Crystal record: PbHg2ZnTe4 (I-4)

PbHg2ZnTe4 was derived from CdHg2ZnTe4 (I-4; itself made from HgTe by substitution) by replacing Cd by Pb.

Structure relaxed by PBEsol in the program VASP. Relaxed separately: the hybrid HSE06 (VASP), the machine-learned potential MACE-MPA-0 and r2SCAN (GPAW).

Computing times, on virtual CPUs of a shared AMD EPYC server
Method | k-points | One run
PBEsol (VASP) | 6×6×6 | not given
r2SCAN (GPAW) | 6×6×6 | 22 min on 8 CPUs
sX-LDA (VASP) | 3×3×3 | not given
HSE06 (VASP) | 3×3×3 | not given
MACE-MPA-0 | n/a | under 1 s on 1 CPU
One run is the wall time to compute the 8-atom cell from scratch, at fixed geometry with those k-points, plus any analysis of its bands, orbitals and charges, which differs between methods. Semilocal runs correct the energies, forces and stresses of sX-LDA (VASP) and HSE06 (VASP) for a coarse k-mesh, and a single run's time leaves them out.

Spin-orbit coupling is left out of the properties listed below, though the crystal holds Hg, Pb and Te. The HSE06 k-mesh is coarse, which can put its gap about 0.1 eV off.

Property | PBEsol | HSE06 | MACE-MPA-0 | r2SCAN
Band gap (eV) | 0.37 | 1.01 | n/a | 0.68
Formation energy (eV/atom) | −0.156 | −0.311 | −0.242 | −0.281
Volume per atom (Å³) | 35.50 | 36.60 | 38.27 | 36.39
Harmonic-mean hole mass (m_e) | n/a | 0.70 | n/a | 0.69
Highest TO phonon at Γ (cm⁻¹) | n/a | n/a | 138 | n/a

In PBEsol the gap is indirect; the valence edge is mainly Te p.

At 0 K, PBEsol in the program Quantum ESPRESSO finds almost no stiffness against one strain.

The crystal is tetragonal (I-4). Its primitive cell in fractional coordinates:
a, b, c = 8.09, 8.09, 8.09 Å; α, β, γ = 132.31°, 132.31°, 69.75°
Zn 0.25 0.75 0.5
Pb 0.5 0.5 0
Te 0.3578 0.3836 0.464
Te 0.1062 0.6422 0.0257
Te 0.9195 0.8938 0.536
Te 0.6164 0.0805 0.9743
Hg 0 0 0
Hg 0.75 0.25 0.5

Zn has 4 Te at 2.65 Å; Hg has 4 Te at 2.83 to 2.85 Å.